Tetragonal Hg2Cd2O3S from first principles

Hg2Cd2O3S was modelled from Mg2Cd2O3S (P4/mmm; itself made from MgO by substitution) by replacing Mg by Ca, then replacing Ca by Hg.

How was it computed?
VASP relaxed the cell in PBEsol, with PBE PAW potentials (O, S, Cd, Hg), a 520 eV cutoff, Gaussian smearing of 0.1 eV. A copy was also relaxed with the machine-learned potential MACE-MPA-0.

Computing times, on virtual CPUs of a shared server
Method | k-points | One run
PBEsol (VASP) | 10×10×4 | 2.3 min on 2 CPUs
MACE-MPA-0 | n/a | under 1 s on 1 CPU
One run is the wall time to compute the 8-atom cell from scratch, at fixed geometry with those k-points, plus any analysis of its bands, orbitals and charges, which differs between methods.

A machine-learned potential finds that this structure, once disturbed, distorts and gains at least 70 meV per atom. The density of states is a broadened average over interpolated bands, and can be 20% or more from the value at the Fermi level itself. The formation energy's elemental references include the S8 molecule.

Where are the atoms?
The crystal is tetragonal (P4/mmm). Its primitive cell in POSCAR format:
Hg2Cd2O3S
1.0
3.5561 0 0
0 3.5561 0
0 0 9.7793
O Hg S Cd
3 2 1 2
Direct
0 0 0
0.5 0.5 0.2324
0.5 0.5 0.7676
0.5 0.5 0
0.5 0.5 0.5
0 0 0.5
0 0 0.7741
0 0 0.2259

What does the calculation predict?
Formation energy (eV/atom): PBEsol gives −0.495, MACE-MPA-0 gives −0.526
Volume per atom (Å³): PBEsol gives 15.46, MACE-MPA-0 gives 16.46
Density of states at E_F (states/eV per atom): PBEsol gives 0.15
Highest phonon at Γ (cm⁻¹): MACE-MPA-0 gives 461

It has no band gap in PBEsol. Local-orbital PBE in the program SIESTA disagrees on the formation energy, giving −0.742 eV/atom.

What is known of its stability?
At 0 K, local-orbital PBE in the program SIESTA finds it unstable, with imaginary vibration at the zone centre (down to 37i cm⁻¹).